Orthorhombic RhCo2Cu2Al from first principles

RhCo2Cu2Al was modelled from IrCo2Cu2Al (Cm; itself made from Al2Cu by substitution) by replacing Ir by Rh.

r2SCAN: meta-GGA DFT (our DFT code), gave the structure
HSE06: hybrid DFT (our DFT code), at the r2SCAN geometry
PBEsol: plane-wave DFT (our DFT code), relaxed for itself

Computing times, on virtual CPUs of a shared AMD EPYC server
Method | k-points | One run
r2SCAN (our DFT code) | 10×10×10 | 2.2 min on 2 CPUs
r2SCAN (VASP) | 10×10×10 | not given
PBEsol (our DFT code) | 10×10×10 | 2.3 min on 1 CPU
rMS-RPBEl (VASP) | 10×10×10 | not given
r2SCAN+rVV10 (our DFT code) | 10×10×10 | 2.1 min on 1 CPU
HSE06 (our DFT code) | 8×8×8 | 2.9 min on 8 CPUs
HSEsol (our DFT code) | 8×8×8 | 2.3 min on 8 CPUs
PBEsol+DMFT (w2dynamics) | 10×10×10 | not given
One run is the wall time to compute the 6-atom cell from scratch, at fixed geometry with those k-points, plus any analysis of its bands, orbitals and charges, which differs between methods. DMFT's k-points and times are for primitive cells, which can have fewer atoms, and one run covers its bands and all the iterations of its loop.

A machine-learned potential finds that this structure, once disturbed, distorts and gains at least 110 meV per atom. r2SCAN tends to overstate a metal's moments. HSE06 tends to make a metal's bands too wide and its moments too large, so a GGA is often nearer to measurement. The density of states is a broadened average over interpolated bands, and can be 20% or more from the value at the Fermi level itself. Bulk RhCo2Cu2Al was computed with parallel spins. At its relaxed geometry under PBEsol, the lower of two antiparallel starts ends within 15 meV per magnetic atom, so the true order is left open. That test may not hold for r2SCAN, which finds much larger moments. A review of the runs doubts the density of states from r2SCAN (our DFT code) and r2SCAN+rVV10 (our DFT code), as the average over energy may be far from the value at the Fermi level itself, and can even change the other way.

Property | r2SCAN | HSE06 | PBEsol
Formation energy (eV/atom) | −0.020 | n/a | 0.016
Spin moment per atom (μB) | 0.68 | 0.78 | 0.49
Volume per atom (Å³) | 12.35 | n/a | 12.03
Density of states at E_F (states/eV per atom) | 0.70 | 0.25 | 0.98

It has no band gap in r2SCAN, and the states at the Fermi level are mainly Co d and Rh d. It has none in HSE06 or HSEsol either. Dynamical mean-field theory (PBEsol+DMFT in w2dynamics; U = 7.3 eV and J = 0.88 eV on Co d; U = 4.5 eV and J = 0.67 eV on Rh d) describes the paramagnet at 600 K. Such results depend on U and J. The paramagnet is a metal whose quasiparticles are damped, so its mass enhancement is rough. It has a mass enhancement of 2.9 and unscreened d moments of up to 1.1 μB.

At 0 K, the machine-learned potential PET-OMat-S finds it unstable, with imaginary vibration at the zone centre (down to 119i cm⁻¹).

The crystal is orthorhombic (Imm2). Its primitive cell in POSCAR format:
RhCo2Cu2Al
1.0
4.0404 -2.4522 1.1045
4.0404 2.4522 1.1045
-2.9366 0 2.9361
Al Co Cu Rh
1 2 2 1
Direct
0.3346 0.3346 0.3346
0.6674 0.6674 0.6674
0.1654 0.1654 0.6654
0.2504 0.7494 0.9999
0.7494 0.2504 0.9999
0.8328 0.8328 0.3328